Magnetic moments of Mo4MnAs (P4/mcc)

The starting structure is that of Ta4NiP (P4/mcc), with Ni replaced by Mn, P replaced by As, and Ta replaced by Mo.

VASP relaxed the atoms and the lattice in PBE, with PBE PAW potentials (Mn_pv, As, Mo_pv), a 520 eV cutoff, Gaussian smearing of 0.1 eV and 5×5×5 k-points along the computed cell's own vectors. The spins are collinear and spin–orbit coupling is left out, so no moment has an orbital part. An atom's moment is the part within a sphere round it, so the atoms' moments needn't add up to the cell's.

Computing times, on virtual CPUs of a shared server
Method | k-points | Work | Runs | Total CPU time
PBE (VASP) | 5×5×5 | 1 cell of 12 atoms, relaxed | 6 | 3.9 h
A total includes any relaxation, mostly from another method's geometry, and further runs for band edges, spin states, other properties or references, whose cells and meshes can differ.

The PBE formation energy is against the pure elements, each relaxed by the same method, and has no fitted corrections. In a test on known compounds, such values lay typically 0.05 eV per atom from measured enthalpies, and over 0.18 in one case of ten.

The crystal is tetragonal (P4/mcc). Its 12-atom cell in POSCAR format:
Mo4MnAs
1.0
5.9185 0 0
0 5.9185 0
0 0 5.134
Mn As Mo
2 2 8
Direct
0 0 0.25
0 0 0.75
0.5 0.5 0.25
0.5 0.5 0.75
0.6661 0.1492 0.5
0.3339 0.8508 0.5
0.8508 0.6661 0.5
0.1492 0.3339 0.5
0.3339 0.1492 0
0.6661 0.8508 0
0.1492 0.6661 0
0.8508 0.3339 0

Spin moments in μB, in the same order of atoms:
PBE: 0.00 0.00 0.00 0.00 0.00 0.00 0.00 0.00 0.00 0.00 0.00 0.00

Property | Method and value
Net spin moment of the 12-atom cell | PBE gives 0.00 μB
Formation energy | PBE gives 0.080 eV/atom
Volume | PBE gives 14.99 Å³ per atom

In PBE the state given has no atom with a moment of 0.1 μB or more, and no gap or one of under 0.1 eV. Its spins started with sizes of 4 μB on Mn. The crystal was first relaxed from a start with parallel spins, and two other patterns of signs were then tried at that geometry. Both ended with much the same moments as the first. An order that wasn't tried may lie lower. The relaxation kept the symmetry of the atoms and their starting spins. Any distortions of under 0.02 Å were then averaged out.

As the formation energy is positive, the crystal is unstable against its elements in this method.